Relaxed structures: HfTaFe4

One point defect at a time was put into HfTaFe4: Ta-on-Fe antisite; Hf vacancy; Ta vacancy. The perfect cell has 24 atoms. Its lattice was held, and the atoms relaxed.

A neutral Ta-on-Fe antisite in HfTaFe4 (F-43m), 24-atom cell, spin-polarized, relaxed in r2SCAN:
{"group": "R3m", "cell": {"a": 9.812, "c": 12.018}, "sites": [["Fe", "9b", 0.0849, 0.1697, 0.5461], ["Fe", "9b", 0.1667, 0.3335, 0.7088], ["Fe", "9b", 0.17, 0.085, 0.2041], ["Fe", "18c", 0.0003, 0.2491, 0.8751], ["Hf", "3a", 0, 0, 0.9987], ["Hf", "9b", 0.1697, 0.3394, 0.3333], ["Ta", "3a", 0, 0, 0.3756], ["Ta", "3a", 0, 0, 0.7522], ["Ta", "9b", 0.0058, 0.5029, 0.7487]]}

A neutral Ta-on-Fe antisite in HfTaFe4 (F-43m), 24-atom cell, spin-polarized, relaxed in PBEsol:
{"group": "R3m", "cell": {"a": 9.617, "c": 11.778}, "sites": [["Fe", "9b", 0.086, 0.172, 0.5446], ["Fe", "9b", 0.1668, 0.3337, 0.7088], ["Fe", "9b", 0.1715, 0.0858, 0.2054], ["Fe", "18c", 0.0005, 0.2493, 0.875], ["Hf", "3a", 0, 0, 0.998], ["Hf", "9b", 0.1709, 0.3419, 0.3327], ["Ta", "3a", 0, 0, 0.3758], ["Ta", "3a", 0, 0, 0.7527], ["Ta", "9b", 0.0094, 0.5047, 0.7495]]}

A neutral Hf vacancy in HfTaFe4 (F-43m), 24-atom cell, spin-polarized, relaxed in r2SCAN:
{"group": "P-43m", "cell": {"a": 6.938}, "sites": [["Fe", "4e", 0.3748, 0.3748, 0.6252], ["Fe", "12i", 0.124, 0.124, 0.6265], ["Hf", "3c", 0, 0.5, 0.5], ["Ta", "4e", 0.2332, 0.2332, 0.2332]]}

A neutral Hf vacancy in HfTaFe4 (F-43m), 24-atom cell, spin-polarized, relaxed in PBEsol:
{"group": "P-43m", "cell": {"a": 6.8}, "sites": [["Fe", "4e", 0.3755, 0.3755, 0.6245], ["Fe", "12i", 0.1244, 0.1244, 0.6261], ["Hf", "3c", 0, 0.5, 0.5], ["Ta", "4e", 0.2293, 0.2293, 0.2293]]}

A neutral Ta vacancy in HfTaFe4 (F-43m), 24-atom cell, spin-polarized, relaxed in r2SCAN:
{"group": "P-43m", "cell": {"a": 6.938}, "sites": [["Fe", "4e", 0.1236, 0.1236, 0.8764], ["Fe", "12i", 0.1197, 0.3711, 0.6289], ["Hf", "4e", 0.269, 0.269, 0.269], ["Ta", "3d", 0, 0, 0.5]]}

A neutral Ta vacancy in HfTaFe4 (F-43m), 24-atom cell, spin-polarized, relaxed in PBEsol:
{"group": "P-43m", "cell": {"a": 6.8}, "sites": [["Fe", "4e", 0.123, 0.123, 0.877], ["Fe", "12i", 0.1194, 0.3708, 0.6292], ["Hf", "4e", 0.2705, 0.2705, 0.2705], ["Ta", "3d", 0, 0, 0.5]]}
